Relaxed structures from a DFT study of interstitial Ru in GeAsSe (Pnna)

They can include metastable forms and reference structures, such as a clean host or a free molecule. Learned potentials proposed many of the starting structures, and made any amorphous part.

A periodic cell (16 As, 16 Ge, 1 Ru and 16 Se atoms, charge +3, net moment 1 μB), relaxed in DD-RSH-CAM:
49
Lattice="10.1717 0 0 0 10.1885 0 0 0 11.9088" pbc="T T T"
Se 7.175 1.627 1.128
Se 5.56 8.566 1.121
Se 0.481 8.545 1.227
Se 1.99 1.831 1.301
As 4.523 4.124 1.339
As 8.094 5.998 1.334
As 9.862 4.306 1.648
As 2.842 5.871 1.652
Ge 6.339 0.024 2.638
Ge 1.274 0.004 2.694
Ge 4.059 7.777 2.748
Ge 8.618 2.459 2.792
Ge 6.344 5.061 2.833
Ge 9.15 7.658 2.85
Ge 3.533 2.572 2.964
Ge 1.245 5.112 3.374
As 7.995 9.318 4.242
As 4.701 0.884 4.295
As 9.741 0.876 4.277
Se 5.256 6.514 4.345
As 2.955 9.326 4.279
Se 7.26 3.552 4.399
Se 2.23 3.496 4.725
Se 0.282 6.78 4.659
Se 8.056 6.482 7.217
As 5.528 9.281 7.335
As 7.254 0.876 7.386
Se 4.662 3.511 7.359
As 0.506 9.272 7.475
As 2.136 0.919 7.58
Se 0.278 3.825 7.842
Se 2.396 5.971 7.791
Ge 6.543 7.51 8.7
Ge 6.174 2.519 8.849
Ge 8.939 0.001 8.944
Ge 8.899 5.205 9.004
Ge 3.867 10.098 8.961
Ge 1.368 7.686 9.132
Ge 3.766 4.615 9.293
Ge 1.421 2.346 9.498
As 5.53 5.979 10.341
As 7.191 4.155 10.399
Se 7.952 8.548 10.36
Se 4.756 1.492 10.535
Se 3.091 8.489 10.514
Se 9.675 1.497 10.601
As 9.917 6.712 10.719
Ru 2.979 3.209 11.101
As 1.481 4.883 11.632

A periodic cell (16 As, 16 Ge, 1 Ru and 16 Se atoms, charge +2), relaxed in DD-RSH-CAM:
49
Lattice="10.1717 0 0 0 10.1885 0 0 0 11.9088" pbc="T T T"
Se 7.176 1.61 1.143
Se 5.552 8.567 1.146
Se 2.025 1.791 1.28
As 4.517 4.149 1.327
As 8.096 6.002 1.343
Se 0.464 8.53 1.253
As 9.859 4.306 1.623
As 2.821 5.891 1.624
Ge 1.263 0.008 2.697
Ge 6.341 0.017 2.664
Ge 8.624 2.466 2.791
Ge 6.337 5.065 2.829
Ge 4.043 7.769 2.762
Ge 3.537 2.575 2.942
Ge 9.144 7.647 2.882
Ge 1.241 5.107 3.35
As 4.695 0.895 4.302
As 9.742 0.887 4.288
As 2.948 9.336 4.284
As 8.001 9.322 4.27
Se 7.257 3.554 4.393
Se 5.25 6.508 4.354
Se 2.241 3.502 4.706
Se 0.276 6.747 4.674
Se 8.026 6.453 7.231
Se 4.704 3.546 7.344
As 7.296 0.903 7.44
As 5.546 9.302 7.376
As 0.496 9.266 7.518
As 2.13 0.908 7.577
Se 2.611 6.186 7.695
Se 0.014 3.552 7.786
Ge 6.538 7.503 8.725
Ge 6.199 2.57 8.856
Ge 8.916 5.132 8.97
Ge 3.853 10.106 8.974
Ge 8.951 10.178 9.014
Ge 1.451 7.665 9.111
Ge 3.732 4.697 9.21
Ge 1.341 2.366 9.441
As 7.184 4.198 10.425
As 5.503 5.981 10.358
Se 7.942 8.519 10.383
Se 4.734 1.552 10.493
Se 3.028 8.6 10.594
Se 9.816 1.321 10.738
As 9.983 6.652 10.675
Ru 2.944 3.251 11.017
As 1.486 4.886 11.559

A periodic cell (16 As, 16 Ge, 1 Ru and 16 Se atoms, charge +1, net moment 1 μB), relaxed in DD-RSH-CAM:
49
Lattice="10.1717 0 0 0 10.1885 0 0 0 11.9088" pbc="T T T"
Se 2.065 1.691 1.247
Se 5.497 8.551 1.165
Se 7.16 1.59 1.257
As 4.538 4.132 1.34
Se 0.411 8.558 1.265
As 8.047 5.927 1.421
As 9.719 4.13 1.574
As 2.804 5.849 1.594
Ge 1.179 0.042 2.733
Ge 6.309 10.148 2.713
Ge 3.971 7.757 2.764
Ge 3.532 2.523 2.913
Ge 6.272 5.068 2.933
Ge 9.124 7.605 2.89
Ge 8.515 2.499 2.976
Ge 1.139 5.001 3.239
As 4.64 0.849 4.325
As 7.962 9.242 4.311
As 2.871 9.316 4.291
As 9.664 0.84 4.381
Se 5.152 6.537 4.413
Se 7.052 3.526 4.54
Se 2.206 3.469 4.647
Se 0.299 6.675 4.627
Se 4.781 3.585 7.235
As 5.618 9.297 7.347
As 7.355 0.906 7.415
Se 8.182 6.594 7.353
As 2.121 0.879 7.534
Se 2.655 6.267 7.587
As 0.46 9.258 7.55
Se 0.022 3.569 7.727
Ge 6.237 2.598 8.779
Ge 6.62 7.6 8.823
Ge 3.886 10.106 8.903
Ge 9.003 5.129 9.015
Ge 8.95 0.029 9.089
Ge 3.797 4.77 9.066
Ge 1.506 7.666 9.091
Ge 1.398 2.412 9.361
As 5.535 5.994 10.337
Se 4.784 1.551 10.409
As 7.204 4.199 10.402
Se 7.837 8.716 10.526
Se 3.104 8.604 10.553
Se 9.869 1.43 10.733
As 10.163 6.582 10.7
Ru 3.055 3.329 10.839
As 1.602 4.956 11.505

A periodic cell (16 As, 16 Ge, 1 Ru and 16 Se atoms), relaxed in DD-RSH-CAM:
49
Lattice="10.1717 0 0 0 10.1885 0 0 0 11.9088" pbc="T T T"
Se 2.099 1.615 1.28
Se 7.171 1.571 1.342
Se 0.394 8.545 1.304
Se 5.465 8.55 1.298
As 4.551 4.188 1.414
As 8.037 5.898 1.461
As 9.708 4.093 1.559
As 2.845 5.943 1.572
Ge 6.309 10.149 2.805
Ge 1.204 10.187 2.787
Ge 3.539 2.524 2.922
Ge 9.102 7.589 2.914
Ge 4.008 7.687 2.935
Ge 8.544 2.494 3.041
Ge 6.291 5.067 3.022
Ge 1.175 5.029 3.155
As 9.689 0.809 4.424
As 4.629 0.872 4.381
As 7.98 9.225 4.372
As 2.885 9.312 4.379
Se 2.182 3.495 4.611
Se 7.085 3.514 4.61
Se 0.286 6.625 4.616
Se 5.312 6.57 4.566
Se 4.818 3.582 7.193
Se 8.121 6.62 7.328
As 5.591 9.321 7.331
As 7.336 0.915 7.401
As 2.107 0.887 7.49
Se 2.703 6.305 7.465
As 0.453 9.258 7.508
Se 10.147 3.582 7.62
Ge 6.222 2.594 8.789
Ge 6.587 7.631 8.823
Ge 8.986 5.132 8.948
Ge 3.864 10.133 8.886
Ge 3.78 4.794 8.97
Ge 1.516 7.629 9.008
Ge 8.942 0.023 9.054
Ge 1.377 2.467 9.266
As 5.509 5.992 10.305
Se 4.761 1.559 10.408
As 7.204 4.218 10.375
Se 3.098 8.581 10.488
Se 7.782 8.775 10.513
As 0.043 6.505 10.599
Se 9.873 1.459 10.658
Ru 3.035 3.393 10.689
As 1.528 4.833 11.551

A periodic cell (16 As, 16 Ge, 1 Ru and 16 Se atoms, charge -1, net moment 1 μB), relaxed in DD-RSH-CAM:
49
Lattice="10.1717 0 0 0 10.1885 0 0 0 11.9088" pbc="T T T"
Se 2.169 1.711 1.274
Se 0.412 8.612 1.267
Se 7.233 1.629 1.365
Se 5.475 8.567 1.421
As 9.781 4.183 1.547
As 4.64 4.321 1.531
As 8.058 5.944 1.501
As 2.944 6.095 1.565
Ge 1.297 0.03 2.755
Ge 6.352 0.028 2.833
Ge 9.141 7.66 2.902
Ge 3.591 2.623 2.953
Ge 8.639 2.558 3.043
Ge 1.271 5.135 3.109
Ge 4.107 7.638 3.147
Ge 6.369 5.149 3.156
As 9.788 0.859 4.399
As 4.685 0.966 4.402
As 8.052 9.3 4.376
As 2.951 9.406 4.41
Se 2.18 3.567 4.609
Se 0.344 6.704 4.59
Se 7.192 3.526 4.661
Se 5.612 6.715 4.763
Se 4.779 3.518 7.194
Se 8.01 6.546 7.237
As 5.514 9.285 7.306
As 7.284 0.856 7.381
As 2.03 0.824 7.46
Se 2.675 6.235 7.465
As 0.403 9.176 7.476
Se 10.043 3.518 7.576
Ge 6.189 2.535 8.784
Ge 6.489 7.546 8.757
Ge 8.912 5.108 8.889
Ge 3.799 10.103 8.875
Ge 3.698 4.682 8.986
Ge 1.469 7.558 8.992
Ge 8.87 10.098 9.02
Ge 1.245 2.377 9.224
As 7.163 4.177 10.348
As 5.443 5.92 10.273
Se 4.717 1.513 10.4
Se 3.055 8.526 10.465
Se 7.676 8.678 10.462
Se 9.77 1.356 10.622
Ru 2.877 3.233 10.648
As 10.154 6.424 10.551
As 1.502 4.829 11.469

A periodic cell (16 As, 16 Ge, 1 Ru and 16 Se atoms, charge -2), relaxed in DD-RSH-CAM:
49
Lattice="10.1717 0 0 0 10.1885 0 0 0 11.9088" pbc="T T T"
Se 7.367 1.482 1.268
Se 2.269 1.397 1.358
Se 5.475 8.591 1.437
As 4.417 4.472 1.536
As 8.083 5.88 1.542
As 9.877 4.213 1.624
Ru 2.7 6.288 1.642
Se 0.847 8.073 1.629
Ge 6.436 10.183 2.828
Ge 8.736 2.499 2.905
Ge 1.476 10.037 2.94
Ge 3.6 2.608 2.956
Ge 6.278 5.045 3.051
Ge 9.168 7.425 3.116
Ge 4.012 7.567 3.055
Ge 1.397 5.16 3.292
As 9.849 0.822 4.341
As 4.807 0.984 4.406
As 8.114 9.257 4.367
Se 7.218 3.404 4.501
As 3.164 9.345 4.549
Se 2.075 3.301 4.643
Se 5.569 6.64 4.651
Se 0.05 6.334 4.895
Se 9.871 3.414 7.235
As 0.287 9.361 7.341
As 2.059 0.908 7.429
Se 4.603 3.551 7.386
Se 7.844 6.577 7.38
As 7.048 0.752 7.535
Se 3.021 6.832 7.509
As 5.365 9.122 7.684
Ge 8.899 4.931 8.714
Ge 6.032 2.471 8.949
Ge 1.276 7.721 8.851
Ge 8.86 0.02 9.042
Ge 1.216 2.661 9.014
Ge 3.854 5.167 8.983
Ge 3.629 0.034 9.097
Ge 6.59 7.556 9.142
As 0.213 6.093 10.312
As 7.399 3.914 10.364
Se 9.8 1.585 10.515
As 5.676 5.757 10.54
Se 4.578 1.584 10.605
Se 8.061 8.644 10.628
Se 2.149 9.101 10.643
As 2.183 4.74 10.717
As 3.543 7.028 11.438

A periodic cell (16 As, 16 Ge, 1 Ru and 16 Se atoms, charge -3, net moment 1 μB), relaxed in DD-RSH-CAM:
49
Lattice="10.1717 0 0 0 10.1885 0 0 0 11.9088" pbc="T T T"
Se 1.781 1.91 0.936
Se 0.483 8.447 1.172
Se 5.35 8.784 1.154
Se 7.248 1.61 1.404
As 9.809 4.21 1.431
As 4.794 4.102 1.478
As 3.111 5.889 1.48
As 8.065 5.927 1.543
Ge 1.597 10.173 2.411
Ge 3.573 2.218 2.576
Ge 8.835 2.492 2.916
Ge 4.125 7.621 2.919
Ge 9.259 7.594 2.888
Ge 6.348 10.184 2.899
Ge 1.401 4.976 2.997
Ge 6.432 4.958 3.12
Ru 3.948 10.011 3.12
As 10.085 0.752 4.16
As 8.241 9.309 4.299
Se 2.305 3.3 4.378
Se 0.455 6.517 4.52
Se 5.581 6.639 4.526
Se 7.49 3.476 4.627
As 2.662 9.3 5.057
As 4.184 0.92 5.337
As 5.401 9.581 7.04
Se 4.643 3.552 7.338
Se 2.918 6.642 7.312
As 7.275 0.955 7.435
Se 9.861 3.599 7.372
Se 7.831 6.751 7.359
As 0.347 9.382 7.53
As 1.963 1.06 7.604
Ge 8.822 5.189 8.773
Ge 3.826 0.053 8.875
Ge 6.151 2.571 8.889
Ge 3.787 5.106 8.908
Ge 1.493 7.688 8.899
Ge 6.329 7.778 9.02
Ge 8.781 10.143 9.128
Ge 0.904 2.605 9.162
As 7.222 4.206 10.371
As 0.318 6.099 10.361
Se 3.025 8.637 10.435
Se 4.743 1.533 10.481
As 2.023 4.34 10.5
As 5.502 5.91 10.474
Se 9.499 1.628 10.637
Se 8.045 8.507 10.629

A periodic cell (16 As, 16 Ge, 1 Ru and 16 Se atoms, charge -4), relaxed in DD-RSH-CAM:
49
Lattice="10.1717 0 0 0 10.1885 0 0 0 11.9088" pbc="T T T"
Se 1.78 1.971 0.899
Se 0.488 8.463 1.177
Se 5.4 8.763 1.202
Se 7.225 1.645 1.401
As 9.752 4.29 1.383
As 4.801 4.137 1.505
As 3.125 5.932 1.496
As 8.016 5.995 1.557
Ge 1.635 0.004 2.394
Ge 3.578 2.224 2.554
Ge 6.37 0.033 2.927
Ge 8.896 2.489 2.881
Ge 1.372 4.988 2.942
Ge 9.26 7.627 2.897
Ge 4.103 7.651 2.985
Ru 3.968 10.03 3.086
Ge 6.428 4.992 3.16
As 0.059 0.728 4.199
Se 2.272 3.312 4.334
As 8.31 9.352 4.315
Se 0.429 6.49 4.505
Se 7.538 3.499 4.606
Se 5.509 6.617 4.601
As 2.514 9.194 5.016
As 3.985 0.858 5.323
As 5.341 9.598 6.979
Se 4.654 3.545 7.338
Se 2.988 6.672 7.305
As 7.26 0.941 7.412
Se 9.885 3.595 7.404
Se 7.84 6.727 7.367
As 0.366 9.349 7.525
As 1.953 1.047 7.613
Ge 8.84 5.185 8.799
Ge 3.829 0.046 8.864
Ge 6.166 2.562 8.879
Ge 3.78 5.092 8.916
Ge 1.531 7.666 8.901
Ge 6.307 7.765 9.004
Ge 8.775 10.118 9.1
Ge 0.907 2.575 9.198
As 7.23 4.191 10.377
As 0.355 6.082 10.377
Se 3.047 8.636 10.444
Se 4.758 1.522 10.472
As 2.043 4.298 10.536
As 5.508 5.891 10.478
Se 9.483 1.581 10.641
Se 8.04 8.491 10.609

A periodic cell (16 As, 16 Ge, 1 Ru and 16 Se atoms), relaxed in DD-RSH-CAM:
49
Lattice="10.1717 0 0 0 10.1885 0 0 0 11.9088" pbc="T T T"
Se 7.223 1.593 1.316
Se 2.111 1.686 1.281
Se 0.398 8.576 1.285
Se 5.468 8.561 1.329
As 4.57 4.261 1.453
As 8.065 5.928 1.476
As 9.774 4.172 1.606
As 2.881 6.032 1.575
Ge 1.255 0.009 2.762
Ge 6.331 10.187 2.788
Ge 3.561 2.582 2.935
Ge 9.126 7.628 2.92
Ge 8.606 2.509 3.01
Ge 6.327 5.104 3.047
Ge 4.054 7.67 3.014
Ge 1.25 5.106 3.183
As 9.741 0.834 4.396
As 4.666 0.921 4.37
As 8.002 9.27 4.362
As 2.926 9.359 4.383
Se 2.204 3.529 4.632
Se 7.151 3.516 4.588
Se 0.325 6.698 4.628
Se 5.477 6.653 4.62
Se 4.776 3.557 7.234
Se 8.044 6.568 7.258
As 5.544 9.299 7.316
As 7.307 0.88 7.393
As 2.08 0.861 7.493
Se 2.686 6.254 7.526
As 0.438 9.223 7.49
Se 10.122 3.555 7.628
Ge 6.216 2.565 8.79
Ge 6.531 7.576 8.775
Ge 8.923 5.119 8.903
Ge 3.834 10.099 8.894
Ge 3.756 4.738 9.049
Ge 1.492 7.618 9.021
Ge 8.911 10.151 9.03
Ge 1.297 2.388 9.285
As 5.5 5.964 10.316
Se 4.75 1.526 10.403
As 7.192 4.189 10.372
Se 3.067 8.563 10.513
Se 7.754 8.694 10.465
As 10.125 6.5 10.564
Se 9.809 1.378 10.662
Ru 2.957 3.257 10.751
As 1.446 4.828 11.341

A periodic cell (16 As, 16 Ge and 16 Se atoms), relaxed in HSE06:
48
Lattice="10.1717 0 0 0 10.1885 0 0 0 11.9088" pbc="T T T"
Se 2.17 1.591 1.348
Se 0.394 8.568 1.312
Se 5.466 8.57 1.324
Se 7.224 1.605 1.368
As 4.712 4.184 1.622
As 9.789 4.189 1.608
As 2.982 5.905 1.58
As 8.052 5.908 1.572
Ge 1.269 10.168 2.803
Ge 6.344 10.167 2.818
Ge 3.581 2.519 3.017
Ge 8.667 2.528 3.013
Ge 4.054 7.616 2.971
Ge 9.141 7.619 2.951
Ge 1.289 5.081 3.181
Ge 6.38 5.082 3.194
As 4.671 0.836 4.424
As 9.764 0.837 4.404
As 2.932 9.274 4.389
As 8.026 9.274 4.38
Se 0.373 6.693 4.631
Se 5.47 6.698 4.643
Se 2.17 3.482 4.663
Se 7.29 3.503 4.679
Se 4.632 3.432 7.314
Se 9.749 3.442 7.303
Se 2.84 6.647 7.253
Se 7.934 6.647 7.263
As 7.197 0.882 7.543
As 0.363 9.322 7.535
As 5.454 9.325 7.525
As 2.102 0.883 7.573
Ge 8.834 5.063 8.747
Ge 3.725 5.057 8.753
Ge 1.45 7.618 8.919
Ge 6.538 7.625 8.914
Ge 0.971 2.526 9.002
Ge 6.062 2.521 8.978
Ge 3.778 10.163 9.139
Ge 8.847 10.162 9.135
As 0.316 5.966 10.329
As 5.405 5.963 10.309
As 2.05 4.244 10.38
As 7.142 4.243 10.353
Se 4.669 1.563 10.639
Se 9.713 1.572 10.639
Se 2.892 8.524 10.576
Se 7.954 8.543 10.585

A periodic cell (16 As, 16 Ge and 16 Se atoms), relaxed in DD-RSH-CAM:
48
Lattice="10.1717 0 0 0 10.1885 0 0 0 11.9088" pbc="T T T"
Se 0.395 8.555 1.323
Se 5.479 8.554 1.322
Se 2.164 1.588 1.351
Se 7.242 1.588 1.358
As 4.714 4.177 1.611
As 9.8 4.182 1.611
As 2.983 5.903 1.578
As 8.059 5.901 1.582
Ge 1.272 10.159 2.809
Ge 6.349 10.159 2.813
Ge 3.582 2.514 3.015
Ge 8.671 2.514 3.012
Ge 4.065 7.606 2.975
Ge 9.147 7.608 2.971
Ge 1.297 5.074 3.192
Ge 6.377 5.07 3.196
As 4.674 0.83 4.423
As 9.771 0.833 4.421
As 2.936 9.264 4.397
As 8.027 9.274 4.391
Se 0.384 6.684 4.648
Se 2.184 3.478 4.674
Se 7.284 3.484 4.676
Se 5.478 6.689 4.654
Se 9.769 3.443 7.315
Se 4.681 3.492 7.322
Se 2.91 6.713 7.253
Se 7.969 6.69 7.25
As 0.426 9.395 7.523
As 5.505 9.379 7.541
As 7.246 0.94 7.563
As 2.17 0.954 7.577
Ge 8.87 5.104 8.73
Ge 3.788 5.132 8.754
Ge 1.508 7.687 8.909
Ge 6.603 7.678 8.925
Ge 1.02 2.608 8.993
Ge 6.102 2.578 8.998
Ge 8.921 0.046 9.142
Ge 3.828 0.032 9.155
As 0.352 6.031 10.304
As 5.46 6.019 10.326
As 2.099 4.32 10.374
As 7.199 4.297 10.366
Se 9.795 1.638 10.648
Se 2.93 8.587 10.588
Se 8.023 8.607 10.582
Se 4.71 1.614 10.658

A periodic cell (16 As, 16 Ge, 1 Ru and 16 Se atoms), relaxed in DD-RSH-CAM:
49
Lattice="10.1717 0 0 0 10.1885 0 0 0 11.9088" pbc="T T T"
Se 7.182 1.682 1.241
Se 2.234 1.771 1.22
Se 0.494 8.6 1.186
As 8.06 6.062 1.424
Se 5.564 8.569 1.433
As 4.701 4.348 1.559
As 9.857 4.372 1.556
As 3.035 6.142 1.631
Ge 1.41 0.012 2.648
Ge 6.392 0.097 2.8
Ge 8.721 2.538 2.806
Ge 9.187 7.742 2.841
Ge 3.617 2.664 2.961
Ge 6.455 5.188 3.13
Ge 1.348 5.231 3.182
Ge 4.21 7.669 3.176
As 9.897 0.939 4.233
As 8.137 9.405 4.318
As 4.718 0.993 4.388
As 2.992 9.424 4.394
Se 7.48 3.586 4.532
Se 2.157 3.557 4.61
Se 0.328 6.79 4.595
Se 5.688 6.705 4.777
Se 4.729 3.493 7.21
Se 7.964 6.531 7.253
As 5.452 9.25 7.317
As 7.239 0.804 7.407
As 1.954 0.76 7.491
Se 2.623 6.17 7.531
Se 10.01 3.495 7.599
As 0.343 9.097 7.568
Ge 6.149 2.505 8.783
Ge 6.404 7.493 8.769
Ge 8.85 5.079 8.893
Ge 3.747 10.072 8.899
Ge 3.627 4.587 9.043
Ge 1.45 7.505 9.071
Ge 8.794 10.045 9.075
Ge 1.158 2.314 9.251
As 5.387 5.851 10.305
Se 4.654 1.513 10.408
As 7.128 4.127 10.363
Se 3.027 8.509 10.523
Se 7.587 8.615 10.492
As 10.059 6.389 10.582
Se 9.685 1.329 10.661
Ru 2.753 3.142 10.739
As 1.409 4.789 11.558

A periodic cell (16 As, 16 Ge, 1 Ru and 16 Se atoms, charge +1, net moment 1 μB), relaxed in r2SCAN+rVV10 with forces of up to 0.22 eV/Å left:
49
Lattice="10.1717 0 0 0 10.1885 0 0 0 11.9088" pbc="T T T"
Se 5.458 8.55 1.209
Se 2.082 1.642 1.255
Se 7.162 1.565 1.279
As 4.522 4.159 1.339
Se 0.37 8.564 1.279
As 8.047 5.929 1.423
As 9.725 4.134 1.597
As 2.801 5.907 1.578
Ge 1.17 0.023 2.773
Ge 3.965 7.728 2.845
Ge 6.293 10.14 2.756
Ge 3.545 2.519 2.912
Ge 6.282 5.073 2.948
Ge 9.101 7.596 2.915
Ge 8.536 2.476 2.988
Ge 1.166 5.027 3.232
As 7.954 9.233 4.348
As 2.872 9.32 4.34
As 9.667 0.837 4.427
As 4.639 0.869 4.371
Se 5.224 6.545 4.482
Se 2.215 3.485 4.647
Se 7.11 3.545 4.561
Se 0.302 6.671 4.649
Se 4.816 3.578 7.232
Se 8.125 6.571 7.302
As 5.604 9.295 7.32
As 7.361 0.921 7.39
As 2.146 0.879 7.507
Se 2.7 6.28 7.541
As 0.472 9.259 7.503
Se 0.02 3.571 7.658
Ge 6.264 2.59 8.797
Ge 6.594 7.594 8.799
Ge 3.897 10.102 8.897
Ge 8.992 5.121 8.963
Ge 1.511 7.666 9.046
Ge 8.956 0.027 9.051
Ge 3.817 4.777 9.051
Ge 1.395 2.41 9.319
As 5.531 6.001 10.349
Se 4.781 1.556 10.439
As 7.223 4.211 10.404
Se 7.818 8.731 10.498
As 10.145 6.576 10.629
Se 3.071 8.617 10.556
Se 9.868 1.429 10.705
Ru 3.038 3.342 10.821
As 1.523 4.907 11.502

A periodic cell (16 As, 16 Ge, 1 Ru and 16 Se atoms, charge -3, net moment 1 μB), relaxed in r2SCAN+rVV10 with forces of up to 0.13 eV/Å left:
49
Lattice="10.1717 0 0 0 10.1885 0 0 0 11.9088" pbc="T T T"
Se 1.795 1.913 0.905
Se 5.359 8.782 1.129
Se 0.467 8.448 1.161
Se 7.268 1.614 1.377
As 9.802 4.221 1.424
As 4.795 4.102 1.468
As 3.093 5.885 1.471
As 8.039 5.939 1.521
Ge 1.596 10.177 2.4
Ge 3.573 2.225 2.578
Ge 8.839 2.502 2.919
Ge 4.123 7.607 2.91
Ge 9.24 7.589 2.886
Ge 6.371 10.185 2.885
Ge 1.391 4.983 3.01
Ge 6.423 4.968 3.123
Ru 3.954 10.011 3.127
As 10.086 0.755 4.169
As 8.239 9.297 4.321
Se 2.317 3.318 4.412
Se 0.439 6.525 4.546
Se 7.479 3.481 4.642
Se 5.577 6.648 4.553
As 2.675 9.306 5.08
As 4.22 0.935 5.354
As 5.417 9.574 7.055
Se 4.674 3.575 7.315
Se 9.871 3.609 7.342
Se 2.908 6.624 7.284
Se 7.827 6.742 7.329
As 7.295 0.971 7.42
As 0.336 9.366 7.535
As 1.954 1.061 7.597
Ge 8.821 5.187 8.765
Ge 3.814 0.045 8.883
Ge 6.164 2.575 8.892
Ge 3.794 5.108 8.904
Ge 1.483 7.667 8.894
Ge 6.324 7.754 9.019
Ge 8.769 10.135 9.13
Ge 0.906 2.611 9.155
As 7.242 4.2 10.389
As 0.309 6.092 10.372
Se 4.753 1.522 10.495
As 2.032 4.337 10.5
As 5.504 5.893 10.486
Se 2.987 8.64 10.461
Se 9.507 1.616 10.642
Se 8.023 8.51 10.65
